Relaxed structures: SiO2

Hydrostatic pressure was applied to SiO2. The atoms and the lattice relaxed at each pressure.

SiO2 (I-42d), at 2 GPa, relaxed in r2SCAN (VASP) (doubtful):
{"group": "I-42d", "cell": {"a": 4.78, "c": 7.286}, "sites": [["O", "8d", 0.1222, 0.25, 0.125], ["Si", "4a", 0, 0, 0]]}

SiO2 (I-42d), at 4 GPa, relaxed in r2SCAN (VASP):
{"group": "I-42d", "cell": {"a": 4.628, "c": 7.285}, "sites": [["O", "8d", 0.1415, 0.25, 0.125], ["Si", "4a", 0, 0, 0]]}
